Orthorhombic PbIn2O4 from first principles

This crystal was modelled from PbGa2O4 (Cc) by replacing Ga by In.

We optimised the atoms and lattice with plane-wave PBEsol in VASP, keeping the symmetry. We then ran the hybrid HSE06@PBE (GPAW) and MS2 (GPAW) on the result. For comparison we relaxed it with the machine-learned potential MACE-MPA-0.

Computing times, on virtual CPUs of a shared server
Method | k-points | One run
PBEsol (VASP) | 6×6×3 | not given
MS2 (GPAW) | 6×6×3 | 33 min on 8 CPUs
HSE06@PBE (GPAW) | 3×3×2 | 7.7 min on 6 CPUs
MACE-MPA-0 | n/a | under 1 s on 1 CPU
One run is the wall time to compute the 14-atom cell from scratch, at fixed geometry with those k-points, plus any analysis of its bands, orbitals and charges, which differs between methods.

The HSE06@PBE k-mesh misses a band edge, which was reached by a step of 0.13 eV along the PBEsol bands. Spin-orbit coupling is left out of the properties listed below, though the crystal holds Pb.

data_PbIn2O4
_symmetry_space_group_name_H-M 'Ama2'
_symmetry_Int_Tables_number 40
_cell_length_a 8.777
_cell_length_b 10.154
_cell_length_c 5.728
_cell_angle_alpha 90
_cell_angle_beta 90
_cell_angle_gamma 90
loop_
_atom_site_label
_atom_site_fract_x
_atom_site_fract_y
_atom_site_fract_z
O1 0 0 0.3002
O2 0.0722 0.3285 0.3237
O3 0.75 0.1973 0.2882
In1 0.5454 0.1737 0.47
Pb1 0.75 0.0369 0.0151

In has 4 O at 2.04 to 2.09 Å; Pb has 5 O at 2.26 to 2.76 Å.

Band gap (eV): PBEsol gives 2.35, HSE06@PBE gives 3.55, MS2 gives 2.48
Formation energy (eV/atom): PBEsol gives −1.338
Volume per atom (Å³): PBEsol gives 18.23, MACE-MPA-0 gives 19.45
Bulk modulus (GPa): MACE-MPA-0 gives 33
Harmonic-mean electron mass (m_e): MS2 gives 0.853

In PBEsol the gap is indirect; the valence edge is mainly O p; the conduction edge is mainly O p and In s.

At 0 K, MACE-MPA-0 finds no imaginary vibration in a supercell of 56 atoms.